Crystal record: GaAlAsSb (R3m)

The starting structure is that of AlAs (F-43m), with half of the Al replaced by Ga and half of the As replaced by Sb in one ordered arrangement.

How was it computed?
The geometry is from PBEsol (VASP, 450 eV cutoff) under symmetry constraints. Single-point runs followed with the hybrid HSE06@PBE (GPAW) and r2SCAN (VASP). Values from the machine-learned potential PET-MAD-S 1.6 follow a separate relaxation.

Computing times, on virtual CPUs of a shared Intel Xeon (Granite Rapids) server
Method | k-points | One run
PBEsol (VASP) | 8×8×8 | not given
r2SCAN (VASP) | 8×8×8 | not given
HSE06@PBE (GPAW) | 5×5×5 | 4.9 min on 2 CPUs
PET-MAD-S 1.6 | n/a | under 1 s on 1 CPU
One run is the wall time to compute the 4-atom cell from scratch, at fixed geometry with those k-points, plus any analysis of its bands, orbitals and charges, which differs between methods.

Where are the atoms?
The crystal is trigonal (R3m). Its primitive cell in POSCAR format:
GaAlAsSb
1.0
0 2.4082 -6.8281
2.0855 -1.2041 -6.8281
-2.0855 -1.2041 -6.8281
Al Ga As Sb
1 1 1 1
Direct
0.9946 0.9946 0.9946
0.5052 0.5052 0.5052
0.6253 0.6253 0.6253
0.1249 0.1249 0.1249

Al has 3 As at 2.52 and 1 Sb at 2.67 Å; Ga has 1 As at 2.46 and 3 Sb at 2.59 Å.

What does the calculation predict?
Property | Method and value
Band gap (eV) | PBEsol gives 0.38, HSE06@PBE gives 1.03, r2SCAN gives 0.81
Formation energy (eV/atom) | PBEsol gives −0.226, PET-MAD-S 1.6 gives −0.376
Volume per atom (Å³) | PBEsol gives 25.72, PET-MAD-S 1.6 gives 25.84
Bulk modulus (GPa) | PET-MAD-S 1.6 gives 59
Harmonic-mean electron mass (m_e) | PBEsol gives 0.080
Harmonic-mean hole mass (m_e) | PBEsol gives 0.11, r2SCAN gives 0.15
Highest TO phonon at Γ (cm⁻¹) | PET-MAD-S 1.6 gives 329

In PBEsol the gap is direct; the valence edge is mainly Sb p and Ga p; the conduction edge is mainly As s and Al s.

What is known of its stability?
At 0 K, PBEsol in our DFT code finds no imaginary vibration at the zone centre.